Relaxed structures: WSiC2

Biaxial strain was applied to WSiC2 in the (0001) plane. Positive strain is tensile. Indices refer to the conventional cell of the ordered crystal (P3m1). The atoms and the rest of the lattice relaxed, so that the only stress is the imposed one.

WSiC2 (P3m1), relaxed in PBEsol (VASP):
{"group": "P3m1", "cell": {"a": 3.089, "c": 22.173}, "sites": [["C", "1a", 0, 0, 0.0022], ["C", "1a", 0, 0, 0.2538], ["C", "1a", 0, 0, 0.4796], ["C", "1a", 0, 0, 0.7544], ["C", "1b", "1/3", "2/3", 0.3676], ["C", "1b", "1/3", "2/3", 0.8678], ["C", "1c", "2/3", "1/3", 0.1398], ["C", "1c", "2/3", "1/3", 0.6156], ["Si", "1a", 0, 0, 0.1677], ["Si", "1a", 0, 0, 0.3949], ["Si", "1b", "1/3", "2/3", 0.2816], ["Si", "1b", "1/3", "2/3", 0.7799], ["W", "1a", 0, 0, 0.6594], ["W", "1a", 0, 0, 0.9116], ["W", "1c", "2/3", "1/3", 0.0452], ["W", "1c", "2/3", "1/3", 0.5268]]}

WSiC2 (P3m1), -0.75% biaxial strain in the (0001) plane, relaxed in PBEsol (VASP):
{"group": "P3m1", "cell": {"a": 3.066, "c": 22.267}, "sites": [["C", "1a", 0, 0, 0.0023], ["C", "1a", 0, 0, 0.2538], ["C", "1a", 0, 0, 0.4789], ["C", "1a", 0, 0, 0.7543], ["C", "1b", "1/3", "2/3", 0.3673], ["C", "1b", "1/3", "2/3", 0.8674], ["C", "1c", "2/3", "1/3", 0.14], ["C", "1c", "2/3", "1/3", 0.6152], ["Si", "1a", 0, 0, 0.1681], ["Si", "1a", 0, 0, 0.3947], ["Si", "1b", "1/3", "2/3", 0.2817], ["Si", "1b", "1/3", "2/3", 0.78], ["W", "1a", 0, 0, 0.6598], ["W", "1a", 0, 0, 0.9119], ["W", "1c", "2/3", "1/3", 0.0458], ["W", "1c", "2/3", "1/3", 0.5266]]}

WSiC2 (P3m1), +0.75% biaxial strain in the (0001) plane, relaxed in PBEsol (VASP):
{"group": "P3m1", "cell": {"a": 3.112, "c": 22.078}, "sites": [["C", "1a", 0, 0, 0.0021], ["C", "1a", 0, 0, 0.2538], ["C", "1a", 0, 0, 0.4802], ["C", "1a", 0, 0, 0.7546], ["C", "1b", "1/3", "2/3", 0.368], ["C", "1b", "1/3", "2/3", 0.8682], ["C", "1c", "2/3", "1/3", 0.1395], ["C", "1c", "2/3", "1/3", 0.616], ["Si", "1a", 0, 0, 0.1673], ["Si", "1a", 0, 0, 0.3951], ["Si", "1b", "1/3", "2/3", 0.2816], ["Si", "1b", "1/3", "2/3", 0.7798], ["W", "1a", 0, 0, 0.6591], ["W", "1a", 0, 0, 0.9113], ["W", "1c", "2/3", "1/3", 0.0445], ["W", "1c", "2/3", "1/3", 0.5269]]}

WSiC2 (P3m1), +1.5% biaxial strain in the (0001) plane, relaxed in PBEsol (VASP):
{"group": "P3m1", "cell": {"a": 3.135, "c": 21.975}, "sites": [["C", "1a", 0, 0, 0.0019], ["C", "1a", 0, 0, 0.2538], ["C", "1a", 0, 0, 0.481], ["C", "1a", 0, 0, 0.7547], ["C", "1b", "1/3", "2/3", 0.3683], ["C", "1b", "1/3", "2/3", 0.8685], ["C", "1c", "2/3", "1/3", 0.1392], ["C", "1c", "2/3", "1/3", 0.6165], ["Si", "1a", 0, 0, 0.1669], ["Si", "1a", 0, 0, 0.3954], ["Si", "1b", "1/3", "2/3", 0.2815], ["Si", "1b", "1/3", "2/3", 0.7797], ["W", "1a", 0, 0, 0.6587], ["W", "1a", 0, 0, 0.9109], ["W", "1c", "2/3", "1/3", 0.0437], ["W", "1c", "2/3", "1/3", 0.5272]]}

WSiC2 (P3m1), +1.5% biaxial strain in the (0001) plane, other dimensions held, relaxed in PBEsol (VASP):
{"group": "P3m1", "cell": {"a": 3.135, "c": 22.173}, "sites": [["C", "1a", 0, 0, 0.002], ["C", "1a", 0, 0, 0.2537], ["C", "1a", 0, 0, 0.4808], ["C", "1a", 0, 0, 0.7544], ["C", "1b", "1/3", "2/3", 0.3682], ["C", "1b", "1/3", "2/3", 0.8686], ["C", "1c", "2/3", "1/3", 0.1391], ["C", "1c", "2/3", "1/3", 0.6162], ["Si", "1a", 0, 0, 0.167], ["Si", "1a", 0, 0, 0.3955], ["Si", "1b", "1/3", "2/3", 0.2816], ["Si", "1b", "1/3", "2/3", 0.7797], ["W", "1a", 0, 0, 0.6588], ["W", "1a", 0, 0, 0.9111], ["W", "1c", "2/3", "1/3", 0.0439], ["W", "1c", "2/3", "1/3", 0.5272]]}
